Ba2CuMn2As4 (Ibam)

The starting structure is that of Ba2Cu3P4 (Ibam), with the Cu on one of its sites replaced by Mn, and P replaced by As.

Method
VASP relaxed the atoms and the lattice in PBE, with PBE PAW potentials (Mn_pv, Cu, As, Ba_sv_GW), a 520 eV cutoff, Gaussian smearing of 0.1 eV and 5×5×5 k-points along the computed cell's own vectors. The spins are collinear and spin–orbit coupling is left out, so no moment has an orbital part. An atom's moment is the part within a sphere round it, so the atoms' moments needn't add up to the cell's. In a test, such moments on V to Ni lay typically 0.2 to 0.4 μB from measured ordered moments. In a test, a search of spin orders like the one below ended with antiparallel spins for three in four known antiferromagnets, and with parallel ones for seven in eight ferromagnets.

Computing times, on virtual CPUs of a shared Intel Xeon server
Method | k-points | Work | Runs | Total CPU time
PBE (VASP) | 5×5×5 | 1 cell of 18 atoms, relaxed | 12 | 46 h
A total includes any relaxation, mostly from another method's geometry, and further runs for band edges, spin states, other properties or references, whose cells and meshes can differ.

The atoms moved far, or the cell changed much in shape, as it relaxed. So its bonds may not be those of the starting structure. The PBE formation energy is against the pure elements, each relaxed by the same method, and has no fitted corrections. In a test on known compounds, such values lay typically 0.05 eV per atom from measured enthalpies, and over 0.18 in one case of ten. It doesn't show whether the crystal is stable against other compounds.

Structure
The crystal is orthorhombic (Ibam). Its 18-atom cell in JSON:
{"lattice_angstrom": [[-5.6123, 6.3112, 2.9873], [5.6123, -6.3112, 2.9873], [5.6123, 6.3112, -2.9873]], "species": ["Mn", "Mn", "Mn", "Mn", "Cu", "Cu", "As", "As", "As", "As", "As", "As", "As", "As", "Ba", "Ba", "Ba", "Ba"], "fractional": [[0.9775, 0.25, 0.7275], [0.5225, 0.25, 0.2725], [0.4775, 0.75, 0.7275], [0.0225, 0.75, 0.2725], [0.25, 0.75, 0.5], [0.75, 0.25, 0.5], [0.8799, 0.3818, 0.2616], [0.1201, 0.6182, 0.7384], [0.6201, 0.8818, 0.5019], [0.3799, 0.1182, 0.4981], [0.6532, 0.6003, 0.2534], [0.3468, 0.3997, 0.7466], [0.1532, 0.8997, 0.0529], [0.8468, 0.1003, 0.9471], [0.114, 0.2247, 0.3386], [0.886, 0.7753, 0.6614], [0.386, 0.7247, 0.1107], [0.614, 0.2753, 0.8893]]}

Spin moments in μB, in the same order of atoms:
PBE: 2.77 −2.77 −2.77 2.77 0.00 0.00 0.00 0.00 0.00 0.00 0.00 0.00 0.00 0.00 0.00 0.00 0.00 0.00

Results
Property | Method and value
Net spin moment of the 18-atom cell | PBE gives 0.02 μB
Formation energy | PBE gives −0.616 eV/atom
Volume | PBE gives 23.51 Å³ per atom

In PBE the state given has antiparallel spins that cancel, and no gap or one of under 0.1 eV. Its spins started with sizes of 4 μB on Mn. The crystal was first relaxed from a start with parallel spins, and two other patterns of signs were then tried at that geometry. The lower lay 59 meV per atom of Mn below the first state, so it was relaxed in its turn and is the one given. The first had parallel spins, with a net moment of 5.94 μB for this cell. An order that wasn't tried may lie lower. The relaxation kept the symmetry of the atoms and their starting spins. Any distortions of under 0.02 Å were then averaged out.